Crystal record: V3CrC4 (P4/mmm)

V3CrC4 was modelled from Ta3CrC4 (P4/mmm; itself made from TaC by substitution) by replacing Ta by V.

VASP relaxed the cell in PBEsol, with PBE PAW potentials (C, V_sv, Cr_pv), a 520 eV cutoff, Gaussian smearing of 0.1 eV. That geometry also served for the hybrid HSE06 (our DFT code). A copy was also relaxed with the machine-learned potential SevenNet-0 and r2SCAN (our DFT code).

Computing times, on virtual CPUs of a shared Intel Xeon server
Method | k-points | One run
PBEsol (VASP) | 11×11×4 | not given
MGGAC (VASP) | 11×11×4 | not given
r2SCAN (our DFT code) | 11×11×4 | 43 s on 1 CPU
HSE06 (our DFT code) | 9×9×3 | 74 s on 2 CPUs
SevenNet-0 | n/a | under 1 s on 1 CPU
PBEsol+DMFT (w2dynamics) | 16×16×6 | not given
One run is the wall time to compute the 8-atom cell from scratch, at fixed geometry with those k-points, plus any analysis of its bands, orbitals and charges, which differs between methods. DMFT's k-points and times are for primitive cells, which can have fewer atoms, and one run covers its bands and all the iterations of its loop.

The properties listed below are for a state with no moment on Cr. The formation energy's elemental references include diamond-cubic C. HSE06 tends to make a metal's bands too wide and its moments too large, so a GGA is often nearer to measurement. The density of states is a broadened average over interpolated bands, and can be 20% or more from the value at the Fermi level itself.

data_V3CrC4
_symmetry_space_group_name_H-M 'P4/mmm'
_symmetry_Int_Tables_number 123
_cell_length_a 2.897
_cell_length_b 2.897
_cell_length_c 8.191
_cell_angle_alpha 90
_cell_angle_beta 90
_cell_angle_gamma 90
loop_
_atom_site_label
_atom_site_fract_x
_atom_site_fract_y
_atom_site_fract_z
C1 0 0 0.5
C2 0.5 0.5 0.2523
C3 0 0 0
Cr1 0.5 0.5 0.5
V1 0 0 0.2518
V2 0.5 0.5 0

At 0 K, PBEsol in our DFT code finds no imaginary vibration at the zone centre, though SevenNet-0 finds it unstable against strain.

Property | Method and value
Formation energy (eV/atom) | PBEsol gives −0.374, SevenNet-0 gives −0.339, r2SCAN gives −0.385
Volume per atom (Å³) | PBEsol gives 8.59, SevenNet-0 gives 8.96, r2SCAN gives 8.75
Density of states at E_F (states/eV per atom) | PBEsol gives 0.62, HSE06 gives 0.46, r2SCAN gives 0.61
Highest phonon at Γ (cm⁻¹) | SevenNet-0 gives 581, r2SCAN gives 685

It has no band gap in PBEsol, and the states at the Fermi level are mainly V d and Cr d. It has none in HSE06 either. Dynamical mean-field theory (PBEsol+DMFT in w2dynamics; U = 4.5 eV and J = 0.7 eV on Cr d; U = 4.9 eV and J = 0.64 eV on V d) describes the paramagnet at 600 K. Such results depend on U and J. The paramagnet is a Fermi liquid. It has a mass enhancement of 1.3 and no large unscreened d moment.